Computed properties of TiAu2Cu (P4/mmm)

The starting structure is a calculated one from the Alexandria database (agm001115421).

r2SCAN: meta-GGA DFT (our DFT code), gave the structure
HSE06: hybrid DFT (our DFT code), at the r2SCAN geometry
PBEsol: plane-wave DFT (our DFT code), relaxed for itself
LDA+SOC: plane-wave DFT (VASP), at the r2SCAN geometry

Computing times, on virtual CPUs of a shared AMD EPYC server
Method | k-points | One run
r2SCAN (our DFT code) | 12×12×5 | 54 s on 1 CPU
r2SCAN (VASP) | 12×12×5 | not given
PBEsol (our DFT code) | 12×12×5 | 38 s on 1 CPU
LDA+SOC (VASP) | 12×12×5 | not given
r2SCAN (our DFT code, second run) | 12×12×5 | 69 s on 1 CPU
HSE06 (our DFT code) | 11×11×5 | 99 s on 8 CPUs
PBEsol+DMFT (w2dynamics) | 12×12×6 | not given
One run is the wall time to compute the 4-atom cell from scratch, at fixed geometry with those k-points, plus any analysis of its bands, orbitals and charges, which differs between methods. DMFT's k-points and times are for primitive cells, which can have fewer atoms, and one run covers its bands and all the iterations of its loop.

r2SCAN tends to overstate a metal's moments. The Fermi velocity is from interpolated bands, which at times puts it 10 to 20% too low. HSE06 tends to make a metal's bands too wide and its moments too large, so a GGA is often nearer to measurement. The density of states is a broadened average over interpolated bands, and can be 20% or more from the value at the Fermi level itself. Bulk TiAu2Cu was computed with parallel spins. At its relaxed geometry under PBEsol, one antiparallel start ends within 15 meV per magnetic atom, so the true order is left open. That test may not hold for r2SCAN, which finds much larger moments.

Formation energy (eV/atom): r2SCAN gives −0.289, PBEsol gives −0.272
Spin moment per atom (μB): r2SCAN gives 0.21, HSE06 gives 0.24, PBEsol gives 0.15, LDA+SOC gives 0.03
Volume per atom (Å³): r2SCAN gives 15.70, PBEsol gives 15.32
Bulk modulus (GPa): PBEsol gives 157
Density of states at E_F (states/eV per atom): r2SCAN gives 0.48, HSE06 gives 0.37, PBEsol gives 0.63, LDA+SOC gives 0.81
Shear modulus (GPa): PBEsol gives 33
Highest phonon at Γ (cm⁻¹): PBEsol gives 208
Mean Fermi velocity (10⁵ m/s): r2SCAN gives 5.4, PBEsol gives 4.4

It has no band gap in r2SCAN. It has none in HSE06 either. Dynamical mean-field theory (PBEsol+DMFT in w2dynamics; U = 3.7 eV and J = 0.57 eV on Ti d) describes the paramagnet at 600 K. Such results depend on U and J. The paramagnet is a Fermi liquid. It has a mass enhancement of 1.4 and no large unscreened d moment.

At 0 K, PBEsol finds no imaginary vibration at the zone centre.

The crystal is tetragonal (P4/mmm). Its primitive cell in extended XYZ format, in Å:
4
Lattice="3.0298 0 0 0 3.0298 0 0 0 6.8411" pbc="T T T"
Ti 0 0 0
Cu 0 0 3.421
Au 1.515 1.515 1.817
Au 1.515 1.515 5.024